Relaxed structures: Sn2SiGe2

One point defect at a time was put into Sn2SiGe2: Si vacancy (next to 3 Ge and 1 Sn); Sn interstitial. The perfect cell has 30 atoms. Its lattice was held, and the atoms relaxed.

Sn2SiGe2 (P1), relaxed in PBEsol (our DFT code):
30
Lattice="-1.6386 -4.2089 5.7409 -1.6386 8.4178 5.7409 -9.3543 2.1045 -5.7218" pbc="T T T"
Ge -7.772 2.105 -3.683
Ge -8.268 4.209 -2.384
Ge -10.487 0 -1.281
Ge -10.487 4.208 -1.281
Ge -10.487 8.417 -1.281
Sn -6.695 -0.001 -0.256
Sn -6.695 4.208 -0.256
Si -10.717 2.104 0.019
Si -10.717 6.313 0.019
Sn -2.182 -0.001 0.792
Ge -7.059 -2.106 1.271
Ge -7.059 2.103 1.271
Ge -7.059 6.312 1.271
Ge -9.41 2.105 2.058
Ge -9.41 6.314 2.058
Sn -2.879 -2.105 2.441
Sn -2.879 2.104 2.441
Si -5.409 -2.103 3.019
Si -5.409 2.106 3.019
Si -5.409 6.315 3.019
Ge -9.907 4.209 3.357
Ge -9.907 8.418 3.357
Sn -5.718 0.002 4.482
Sn -5.718 4.211 4.482
Sn -5.718 8.42 4.482
Sn -8.334 4.208 5.485
Si -12.356 6.313 5.76
Sn -3.82 -0.001 6.533
Sn -3.82 4.208 6.533
Sn -4.517 2.104 8.182

Sn2SiGe2 (P1), relaxed in LDA (CP2K):
30
Lattice="-1.6102 -4.1551 5.6495 -1.6102 8.3101 5.6495 -9.2145 2.0775 -5.6371" pbc="T T T"
Ge -7.653 2.078 -3.631
Ge -8.133 4.155 -2.344
Ge -10.329 0 -1.275
Ge -10.329 4.155 -1.275
Ge -10.329 8.31 -1.275
Sn -6.583 0 -0.253
Sn -6.583 4.155 -0.253
Si -10.571 2.077 0.013
Si -10.571 6.232 0.013
Sn -2.171 0 0.785
Ge -6.944 -2.078 1.241
Ge -6.944 2.077 1.241
Ge -6.944 6.232 1.241
Ge -9.263 2.078 2.019
Ge -9.263 6.233 2.019
Sn -2.823 -2.078 2.386
Sn -2.823 2.077 2.386
Si -5.317 -2.077 2.978
Si -5.317 2.078 2.978
Si -5.317 6.233 2.978
Ge -9.743 4.155 3.305
Ge -9.743 8.31 3.305
Sn -5.631 0 4.412
Sn -5.631 4.155 4.412
Sn -5.631 8.31 4.412
Sn -8.193 4.155 5.396
Si -12.182 6.232 5.662
Sn -3.781 0 6.435
Sn -3.781 4.155 6.435
Sn -4.433 2.077 8.035

A neutral Si vacancy (next to 3 Ge and 1 Sn) in Sn2SiGe2 (P1), 30-atom cell, relaxed in PBEsol (our DFT code):
29
Lattice="-1.6386 -4.2089 5.7409 -1.6386 8.4178 5.7409 -9.3543 2.1045 -5.7218" pbc="T T T"
Ge -7.951 2.131 -3.643
Ge -8.293 0.002 -2.313
Ge -8.37 4.205 -2.266
Sn -3.676 0.042 -0.995
Sn -6.542 -0.005 -0.238
Sn -6.776 4.209 -0.135
Sn -0.454 0.033 -0.008
Si -10.864 6.289 0.018
Si -10.794 2.104 0.052
Ge -7.162 -2.097 1.301
Ge -7.124 2.051 1.34
Ge -7.128 6.358 1.362
Ge -9.504 2.07 2.113
Ge -9.513 6.32 2.065
Sn -2.933 -1.484 2.228
Sn -2.937 1.62 2.337
Si -5.427 -2.123 3.026
Si -5.445 2.069 3.069
Si -5.458 6.374 3.121
Ge -9.993 4.209 3.391
Ge -1.26 -1.955 4.336
Ge -1.273 6.213 4.407
Sn -5.837 -0.05 4.499
Ge -1.297 2.068 4.462
Sn -5.741 4.215 4.513
Sn -8.397 4.214 5.503
Sn -3.918 -0.248 6.536
Sn -3.936 4.391 6.661
Sn -4.606 2.013 8.112

A neutral Si vacancy (next to 3 Ge and 1 Sn) in Sn2SiGe2 (P1), 30-atom cell, relaxed in LDA (CP2K):
29
Lattice="-1.6102 -4.1551 5.6495 -1.6102 8.3101 5.6495 -9.2145 2.0775 -5.6371" pbc="T T T"
Ge -7.828 2.106 -3.595
Ge -8.154 0.006 -2.283
Ge -8.241 4.147 -2.231
Sn -3.64 0.036 -1.008
Sn -6.443 0.001 -0.234
Sn -6.675 4.149 -0.136
Sn -0.422 0.027 -0.027
Si -10.711 6.214 0.012
Si -10.647 2.072 0.058
Ge -7.046 -2.068 1.262
Ge -7.01 2.027 1.314
Ge -7.015 6.275 1.319
Ge -9.361 6.241 2.026
Ge -9.353 2.041 2.08
Sn -2.882 -1.477 2.209
Sn -2.897 1.605 2.315
Si -5.345 -2.081 2.985
Si -5.363 2.039 3.041
Si -5.361 6.284 3.059
Ge -9.826 4.157 3.334
Ge -1.225 -1.931 4.269
Ge -1.248 6.134 4.319
Sn -5.757 -0.049 4.447
Ge -1.276 2.038 4.395
Sn -5.659 4.168 4.443
Sn -8.261 4.162 5.412
Sn -3.877 -0.249 6.442
Sn -3.89 4.339 6.544
Sn -4.518 1.992 7.965

A neutral Sn interstitial in Sn2SiGe2 (P1), 30-atom cell, relaxed in PBEsol (our DFT code):
31
Lattice="-1.6386 -4.2089 5.7409 -1.6386 8.4178 5.7409 -9.3543 2.1045 -5.7218" pbc="T T T"
Ge -7.777 2.175 -3.606
Ge -8.29 0.089 -2.302
Ge -8.243 4.289 -2.331
Ge -10.513 0.051 -1.212
Ge -10.461 4.285 -1.248
Sn -6.573 4.343 -0.257
Sn -6.744 0.123 -0.145
Si -10.809 2.181 0.026
Si -10.654 6.405 -0.008
Si -10.722 -2.02 0.116
Sn -2.175 0.169 0.955
Ge -7.114 -2.095 1.236
Ge -7.168 6.53 1.17
Ge -7.129 2.283 1.309
Ge -9.492 2.166 2.044
Ge -9.472 6.454 2.069
Sn -2.824 -2.1 2.451
Sn -2.908 2.354 2.517
Si -5.33 -2.791 2.723
Si -5.409 1.776 2.896
Ge -9.957 4.317 3.228
Sn -5.539 5.358 3.7
Sn -5.678 -0.518 4.23
Ge -12.013 4.327 4.57
Sn -5.751 8.157 4.738
Sn -8.231 4.441 5.173
Sn -5.866 2.601 5.3
Sn -3.808 4.468 6.186
Sn -3.963 0.207 6.454
Si -6.748 3.362 7.693
Sn -4.352 2.376 8.273

A neutral Sn interstitial in Sn2SiGe2 (P1), 30-atom cell, relaxed in LDA (CP2K):
31
Lattice="-1.6102 -4.1551 5.6495 -1.6102 8.3101 5.6495 -9.2145 2.0775 -5.6371" pbc="T T T"
Ge -7.689 2.136 -3.563
Ge -8.152 0.071 -2.278
Ge -8.141 4.201 -2.29
Ge -10.346 0.034 -1.209
Ge -10.313 4.196 -1.222
Ge -10.301 8.393 -1.214
Sn -4.082 -0.121 -0.966
Sn -6.493 4.213 -0.27
Sn -6.668 0.106 -0.144
Si -10.633 2.116 0.042
Si -10.397 6.304 -0.014
Si -10.579 -2.025 0.078
Sn -2.147 0.098 0.933
Ge -7.029 -2.054 1.238
Ge -7.008 2.21 1.296
Ge -6.942 6.276 1.254
Ge -9.329 2.105 2.029
Ge -9.243 6.355 2.044
Sn -2.773 -2.082 2.417
Sn -2.827 2.223 2.455
Si -5.261 -2.654 2.745
Si -5.307 1.717 2.883
Ge -9.862 4.237 3.14
Sn -5.502 5.644 3.525
Sn -5.616 -0.444 4.24
Sn -5.661 3.181 4.899
Sn -8.336 4.309 5.193
Sn -3.888 0.089 6.356
Sn -3.55 4.202 6.452
Si -6.559 3.492 7.263
Sn -4.429 2.107 8.14
